CaY2SbN (P4/mmm)

CaY2SbN was modelled from CaLa2SbN (P4/mmm) by replacing La by Y.

Method
The DFT code relaxed the cell in r2SCAN, with the DFT code's soft PAW datasets, plane waves to 500 eV, Gaussian smearing of 0.1 eV. A copy was also relaxed with PBEsol.

Computing times, on virtual CPUs of a shared AMD EPYC server
Method | k-points | One run
r2SCAN | 8×8×8 | 44 s on 1 CPU
PBEsol | 8×8×8 | 20 s on 1 CPU
r2SCAN+SOC | 8×8×8 | 73 s on 1 CPU
HSE06 | 7×7×7 | 30 s on 4 CPUs
HISS+SOC | 7×7×7 | 1.7 min on 12 CPUs
One run is the wall time to compute the 5-atom cell from scratch, at fixed geometry with those k-points, plus any analysis of its bands, orbitals and charges, which differs between methods.

A machine-learned potential finds that this structure, once disturbed, distorts and gains at least 22 meV per atom. The plasma energy is the unscreened one, from the bands' slopes on the Fermi surface, which was sampled on a fine grid of its own, and not on the k-mesh. It is not the plasmon's energy, which is shifted by transitions between bands. Among metals that have been measured, Drude fits to optical data mostly come within 10% of such values for simple and noble metals. They are up to about 40% lower for transition metals and their compounds, and lower still for strongly correlated ones. The mean over directions is a root mean square. The product ρλ of resistivity and mean free path follows from the Fermi surface alone, which was sampled on a fine grid of its own, and not on the k-mesh. It assumes one mean free path λ for all electrons, and gives neither ρ nor λ by itself. The smaller it is, the less resistivity a thin film's or wire's surfaces add. As a guide to real films it is rough: among metals that have been measured, fits to resistivity against thickness match it for some, and are larger for most, at times tenfold. The mean over directions is a harmonic one.

Properties
Property | r2SCAN | PBEsol
Formation energy (eV/atom) | −1.203 | −1.137
Volume per atom (Å³) | 22.00 | 21.34
Drude plasma energy (mean over directions), in eV | 4.57 | 4.55
Resistivity times mean free path, ρλ (mean over directions), in 10⁻¹⁶ Ω m² | 13.5 | 13.0

It has no band gap in r2SCAN, and the states at the Fermi level are mainly Y d. It has none in HSE06 or HISS+SOC either.

Stability
At 0 K, PBEsol finds no imaginary vibration at the zone centre.

Structure
The crystal is tetragonal (P4/mmm). Its primitive cell in extended XYZ format, in Å:
5
Lattice="4.7617 0 0 0 4.7617 0 0 0 4.8508" pbc="T T T"
N 0 0 2.425
Ca 0 0 0
Sb 2.381 2.381 0
Y 0 2.381 2.425
Y 2.381 0 2.425